Relaxed structures: ZrNi4P2

In ZrNi4P2, one Zr atom in 4 was replaced by Nb, Hf or W. All runs used one cell of 28 atoms, in which the atoms and the lattice relaxed.

ZrNi4P2 (P42/mnm), relaxed in r2SCAN+SOC:
{"group": "P4_2/mnm", "cell": {"a": 6.895, "c": 3.546}, "sites": [["Ni", "8i", 0.0844, 0.3345, 0.5], ["P", "4f", 0.2195, 0.7805, 0.5], ["Zr", "2a", 0, 0, 0]]}

ZrNi4P2 (P42/mnm), relaxed in HSE06:
{"group": "P4_2/mnm", "cell": {"a": 6.914, "c": 3.504}, "sites": [["Ni", "8i", 0.0834, 0.3332, 0.5], ["P", "4f", 0.2197, 0.7803, 0.5], ["Zr", "2a", 0, 0, 0]]}

Nb substituting for Zr in ZrNi4P2 (P42/mnm), 1 in 4, relaxed in r2SCAN:
{"group": "Immm", "cell": {"a": 7.065, "b": 9.712, "c": 9.728}, "sites": [["Nb", "2a", 0, 0, 0], ["Ni", "8l", 0, 0.2078, 0.3752], ["Ni", "8l", 0, 0.2899, 0.1253], ["Ni", "16o", 0.2494, 0.3752, 0.2916], ["P", "4i", 0, 0, 0.2745], ["P", "4j", 0, 0.5, 0.2189], ["P", "8n", 0.2483, 0.2172, 0], ["Zr", "2b", 0, 0.5, 0.5], ["Zr", "4f", 0.2492, 0, 0.5]]}

Nb substituting for Zr in ZrNi4P2 (P42/mnm), 1 in 4, relaxed in PBEsol:
{"group": "Immm", "cell": {"a": 7.054, "b": 9.657, "c": 9.676}, "sites": [["Nb", "2a", 0, 0, 0], ["Ni", "8l", 0, 0.2088, 0.3753], ["Ni", "8l", 0, 0.2892, 0.1252], ["Ni", "16o", 0.2496, 0.3753, 0.2908], ["P", "4i", 0, 0, 0.2753], ["P", "4j", 0, 0.5, 0.2188], ["P", "8n", 0.2484, 0.2172, 0], ["Zr", "2b", 0, 0.5, 0.5], ["Zr", "4f", 0.2495, 0, 0.5]]}

Nb substituting for Zr in ZrNi4P2 (P42/mnm), 1 in 4, relaxed in r2SCAN+SOC:
{"group": "Immm", "cell": {"a": 7.066, "b": 9.712, "c": 9.728}, "sites": [["Nb", "2a", 0, 0, 0], ["Ni", "8l", 0, 0.2078, 0.3752], ["Ni", "8l", 0, 0.2899, 0.1253], ["Ni", "16o", 0.2494, 0.3752, 0.2916], ["P", "4i", 0, 0, 0.2744], ["P", "4j", 0, 0.5, 0.219], ["P", "8n", 0.2483, 0.2173, 0], ["Zr", "2b", 0, 0.5, 0.5], ["Zr", "4f", 0.2492, 0, 0.5]]}

Nb substituting for Zr in ZrNi4P2 (P42/mnm), 1 in 4, relaxed in HSE06:
{"group": "Immm", "cell": {"a": 7.005, "b": 9.723, "c": 9.729}, "sites": [["Nb", "2a", 0, 0, 0], ["Ni", "8l", 0, 0.2067, 0.3755], ["Ni", "8l", 0, 0.2906, 0.1254], ["Ni", "16o", 0.2492, 0.3754, 0.2924], ["P", "4i", 0, 0, 0.2732], ["P", "4j", 0, 0.5, 0.2193], ["P", "8n", 0.2478, 0.2173, 0], ["Zr", "2b", 0, 0.5, 0.5], ["Zr", "4f", 0.2495, 0, 0.5]]}

Hf substituting for Zr in ZrNi4P2 (P42/mnm), 1 in 4, relaxed in r2SCAN:
{"group": "Immm", "cell": {"a": 7.084, "b": 9.742, "c": 9.742}, "sites": [["Hf", "2a", 0, 0, 0], ["Ni", "8l", 0, 0.1252, 0.2905], ["Ni", "8l", 0, 0.3749, 0.2096], ["Ni", "16o", 0.2493, 0.2088, 0.1249], ["P", "4g", 0, 0.2803, 0], ["P", "4h", 0, 0.2196, 0.5], ["P", "8m", 0.2496, 0, 0.2192], ["Zr", "2b", 0, 0.5, 0.5], ["Zr", "4f", 0.2499, 0, 0.5]]}

Hf substituting for Zr in ZrNi4P2 (P42/mnm), 1 in 4, relaxed in PBEsol:
{"group": "Immm", "cell": {"a": 7.074, "b": 9.686, "c": 9.687}, "sites": [["Hf", "2a", 0, 0, 0], ["Ni", "8l", 0, 0.1251, 0.2897], ["Ni", "8l", 0, 0.375, 0.2104], ["Ni", "16o", 0.2494, 0.2097, 0.1248], ["P", "4g", 0, 0.2806, 0], ["P", "4h", 0, 0.2195, 0.5], ["P", "8m", 0.2497, 0, 0.2191], ["Zr", "2b", 0, 0.5, 0.5], ["Zr", "4f", 0.2499, 0, 0.5]]}

Hf substituting for Zr in ZrNi4P2 (P42/mnm), 1 in 4, relaxed in r2SCAN+SOC:
{"group": "Immm", "cell": {"a": 7.084, "b": 9.742, "c": 9.743}, "sites": [["Hf", "2a", 0, 0, 0], ["Ni", "8l", 0, 0.1252, 0.2905], ["Ni", "8l", 0, 0.3749, 0.2095], ["Ni", "16o", 0.2493, 0.2087, 0.1249], ["P", "4g", 0, 0.2803, 0], ["P", "4h", 0, 0.2197, 0.5], ["P", "8m", 0.2496, 0, 0.2193], ["Zr", "2b", 0, 0.5, 0.5], ["Zr", "4f", 0.2499, 0, 0.5]]}

Hf substituting for Zr in ZrNi4P2 (P42/mnm), 1 in 4, relaxed in HSE06:
{"group": "Immm", "cell": {"a": 7.002, "b": 9.772, "c": 9.776}, "sites": [["Hf", "2a", 0, 0, 0], ["Ni", "8l", 0, 0.125, 0.292], ["Ni", "8l", 0, 0.375, 0.2085], ["Ni", "16o", 0.2492, 0.2075, 0.1247], ["P", "4g", 0, 0.2806, 0], ["P", "4h", 0, 0.22, 0.5], ["P", "8m", 0.2497, 0, 0.2199], ["Zr", "2b", 0, 0.5, 0.5], ["Zr", "4f", 0.2499, 0, 0.5]]}

W substituting for Zr in ZrNi4P2 (P42/mnm), 1 in 4, relaxed in r2SCAN:
{"group": "Immm", "cell": {"a": 7.035, "b": 9.704, "c": 9.712}, "sites": [["Ni", "8l", 0, 0.2068, 0.3752], ["Ni", "8l", 0, 0.2907, 0.126], ["Ni", "16o", 0.2496, 0.1243, 0.2063], ["P", "4i", 0, 0, 0.272], ["P", "4j", 0, 0.5, 0.2193], ["P", "8n", 0.2468, 0.2168, 0], ["W", "2a", 0, 0, 0], ["Zr", "2b", 0, 0.5, 0.5], ["Zr", "4f", 0.2493, 0, 0.5]]}

W substituting for Zr in ZrNi4P2 (P42/mnm), 1 in 4, relaxed in PBEsol:
{"group": "Immm", "cell": {"a": 7.027, "b": 9.651, "c": 9.663}, "sites": [["Ni", "8l", 0, 0.2079, 0.3752], ["Ni", "8l", 0, 0.2901, 0.1257], ["Ni", "16o", 0.2496, 0.1242, 0.2072], ["P", "4i", 0, 0, 0.2731], ["P", "4j", 0, 0.5, 0.2192], ["P", "8n", 0.2471, 0.2169, 0], ["W", "2a", 0, 0, 0], ["Zr", "2b", 0, 0.5, 0.5], ["Zr", "4f", 0.2496, 0, 0.5]]}

W substituting for Zr in ZrNi4P2 (P42/mnm), 1 in 4, relaxed in r2SCAN+SOC:
{"group": "Immm", "cell": {"a": 7.037, "b": 9.705, "c": 9.712}, "sites": [["Ni", "8l", 0, 0.2068, 0.3752], ["Ni", "8l", 0, 0.2907, 0.126], ["Ni", "16o", 0.2496, 0.1243, 0.2063], ["P", "4i", 0, 0, 0.272], ["P", "4j", 0, 0.5, 0.2194], ["P", "8n", 0.2469, 0.217, 0], ["W", "2a", 0, 0, 0], ["Zr", "2b", 0, 0.5, 0.5], ["Zr", "4f", 0.2493, 0, 0.5]]}

W substituting for Zr in ZrNi4P2 (P42/mnm), 1 in 4, relaxed in HSE06:
{"group": "Immm", "cell": {"a": 6.981, "b": 9.706, "c": 9.712}, "sites": [["Ni", "8l", 0, 0.1264, 0.2913], ["Ni", "8l", 0, 0.3756, 0.206], ["Ni", "16o", 0.2497, 0.2055, 0.124], ["P", "4g", 0, 0.271, 0], ["P", "4h", 0, 0.2198, 0.5], ["P", "8m", 0.2458, 0, 0.217], ["W", "2a", 0, 0, 0], ["Zr", "2b", 0, 0.5, 0.5], ["Zr", "4f", 0.2498, 0, 0.5]]}
